Relaxed structures: InGa3Al2Sb6

In InGa3Al2Sb6, every Sb atom was replaced by P or As. Each began in the structure of InGa3Al2Sb6, and the atoms and the lattice relaxed within its symmetry.

InGa3Al2Sb6 (P3m1), relaxed in TPSS (VASP):
{"group": "P3m1", "cell": {"a": 4.41, "c": 21.807}, "sites": [["Al", "1a", 0, 0, 0.1702], ["Al", "1b", "1/3", "2/3", 0.0058], ["Ga", "1a", 0, 0, 0.4969], ["Ga", "1b", "1/3", "2/3", 0.3338], ["Ga", "1b", "1/3", "2/3", 0.6607], ["In", "1a", 0, 0, 0.8311], ["Sb", "1a", 0, 0, 0.0464], ["Sb", "1a", 0, 0, 0.3738], ["Sb", "1a", 0, 0, 0.7007], ["Sb", "1b", "1/3", "2/3", 0.2107], ["Sb", "1b", "1/3", "2/3", 0.5374], ["Sb", "1b", "1/3", "2/3", 0.8827]]}

InGa3Al2Sb6 (P3m1), relaxed in WC (SIESTA):
{"group": "P3m1", "cell": {"a": 4.394, "c": 21.742}, "sites": [["Al", "1a", 0, 0, 0.1701], ["Al", "1b", "1/3", "2/3", 0.0054], ["Ga", "1a", 0, 0, 0.4973], ["Ga", "1b", "1/3", "2/3", 0.3341], ["Ga", "1b", "1/3", "2/3", 0.6608], ["In", "1a", 0, 0, 0.8308], ["Sb", "1a", 0, 0, 0.0462], ["Sb", "1a", 0, 0, 0.3742], ["Sb", "1a", 0, 0, 0.7008], ["Sb", "1b", "1/3", "2/3", 0.2108], ["Sb", "1b", "1/3", "2/3", 0.5376], ["Sb", "1b", "1/3", "2/3", 0.8822]]}

InGa3Al2P6 (P3m1), relaxed in r2SCAN (VASP):
{"group": "P3m1", "cell": {"a": 3.897, "c": 19.325}, "sites": [["Al", "1a", 0, 0, 0.1701], ["Al", "1b", "1/3", "2/3", 0.0069], ["Ga", "1a", 0, 0, 0.4963], ["Ga", "1b", "1/3", "2/3", 0.3331], ["Ga", "1b", "1/3", "2/3", 0.6595], ["In", "1a", 0, 0, 0.8317], ["P", "1a", 0, 0, 0.0471], ["P", "1a", 0, 0, 0.3736], ["P", "1a", 0, 0, 0.6999], ["P", "1b", "1/3", "2/3", 0.2103], ["P", "1b", "1/3", "2/3", 0.5368], ["P", "1b", "1/3", "2/3", 0.8849]]}

InGa3Al2P6 (P3m1), relaxed in PBEsol (VASP):
{"group": "P3m1", "cell": {"a": 3.89, "c": 19.274}, "sites": [["Al", "1a", 0, 0, 0.1703], ["Al", "1b", "1/3", "2/3", 0.0067], ["Ga", "1a", 0, 0, 0.4966], ["Ga", "1b", "1/3", "2/3", 0.3334], ["Ga", "1b", "1/3", "2/3", 0.6596], ["In", "1a", 0, 0, 0.8312], ["P", "1a", 0, 0, 0.047], ["P", "1a", 0, 0, 0.3738], ["P", "1a", 0, 0, 0.6997], ["P", "1b", "1/3", "2/3", 0.2107], ["P", "1b", "1/3", "2/3", 0.5368], ["P", "1b", "1/3", "2/3", 0.8844]]}

InGa3Al2P6 (P3m1), relaxed in TPSS (VASP):
{"group": "P3m1", "cell": {"a": 3.92, "c": 19.411}, "sites": [["Al", "1a", 0, 0, 0.1701], ["Al", "1b", "1/3", "2/3", 0.0074], ["Ga", "1a", 0, 0, 0.496], ["Ga", "1b", "1/3", "2/3", 0.3329], ["Ga", "1b", "1/3", "2/3", 0.6595], ["In", "1a", 0, 0, 0.832], ["P", "1a", 0, 0, 0.0473], ["P", "1a", 0, 0, 0.3732], ["P", "1a", 0, 0, 0.6997], ["P", "1b", "1/3", "2/3", 0.21], ["P", "1b", "1/3", "2/3", 0.5365], ["P", "1b", "1/3", "2/3", 0.8856]]}

InGa3Al2P6 (P3m1), relaxed in WC (SIESTA):
{"group": "P3m1", "cell": {"a": 3.916, "c": 19.406}, "sites": [["Al", "1a", 0, 0, 0.1701], ["Al", "1b", "1/3", "2/3", 0.0068], ["Ga", "1a", 0, 0, 0.4965], ["Ga", "1b", "1/3", "2/3", 0.3332], ["Ga", "1b", "1/3", "2/3", 0.6597], ["In", "1a", 0, 0, 0.8316], ["P", "1a", 0, 0, 0.047], ["P", "1a", 0, 0, 0.3737], ["P", "1a", 0, 0, 0.7], ["P", "1b", "1/3", "2/3", 0.2103], ["P", "1b", "1/3", "2/3", 0.5368], ["P", "1b", "1/3", "2/3", 0.8846]]}

InGa3Al2As6 (P3m1), relaxed in r2SCAN (VASP):
{"group": "P3m1", "cell": {"a": 4.046, "c": 20.06}, "sites": [["Al", "1a", 0, 0, 0.1697], ["Al", "1b", "1/3", "2/3", 0.0065], ["As", "1a", 0, 0, 0.0467], ["As", "1a", 0, 0, 0.3736], ["As", "1a", 0, 0, 0.7006], ["As", "1b", "1/3", "2/3", 0.2099], ["As", "1b", "1/3", "2/3", 0.5371], ["As", "1b", "1/3", "2/3", 0.8846], ["Ga", "1a", 0, 0, 0.4966], ["Ga", "1b", "1/3", "2/3", 0.3328], ["Ga", "1b", "1/3", "2/3", 0.6601], ["In", "1a", 0, 0, 0.832]]}

InGa3Al2As6 (P3m1), relaxed in PBEsol (VASP):
{"group": "P3m1", "cell": {"a": 4.043, "c": 20.033}, "sites": [["Al", "1a", 0, 0, 0.1699], ["Al", "1b", "1/3", "2/3", 0.0064], ["As", "1a", 0, 0, 0.0467], ["As", "1a", 0, 0, 0.3737], ["As", "1a", 0, 0, 0.7004], ["As", "1b", "1/3", "2/3", 0.2102], ["As", "1b", "1/3", "2/3", 0.5371], ["As", "1b", "1/3", "2/3", 0.8841], ["Ga", "1a", 0, 0, 0.4967], ["Ga", "1b", "1/3", "2/3", 0.3331], ["Ga", "1b", "1/3", "2/3", 0.6602], ["In", "1a", 0, 0, 0.8316]]}

InGa3Al2As6 (P3m1), relaxed in TPSS (VASP):
{"group": "P3m1", "cell": {"a": 4.077, "c": 20.186}, "sites": [["Al", "1a", 0, 0, 0.1698], ["Al", "1b", "1/3", "2/3", 0.007], ["As", "1a", 0, 0, 0.0469], ["As", "1a", 0, 0, 0.3732], ["As", "1a", 0, 0, 0.7006], ["As", "1b", "1/3", "2/3", 0.2096], ["As", "1b", "1/3", "2/3", 0.5369], ["As", "1b", "1/3", "2/3", 0.885], ["Ga", "1a", 0, 0, 0.4963], ["Ga", "1b", "1/3", "2/3", 0.3326], ["Ga", "1b", "1/3", "2/3", 0.6601], ["In", "1a", 0, 0, 0.8323]]}

InGa3Al2As6 (P3m1), relaxed in WC (SIESTA):
{"group": "P3m1", "cell": {"a": 4.073, "c": 20.166}, "sites": [["Al", "1a", 0, 0, 0.1698], ["Al", "1b", "1/3", "2/3", 0.0065], ["As", "1a", 0, 0, 0.0466], ["As", "1a", 0, 0, 0.3735], ["As", "1a", 0, 0, 0.7007], ["As", "1b", "1/3", "2/3", 0.2098], ["As", "1b", "1/3", "2/3", 0.5372], ["As", "1b", "1/3", "2/3", 0.8842], ["Ga", "1a", 0, 0, 0.4967], ["Ga", "1b", "1/3", "2/3", 0.3329], ["Ga", "1b", "1/3", "2/3", 0.6603], ["In", "1a", 0, 0, 0.8319]]}
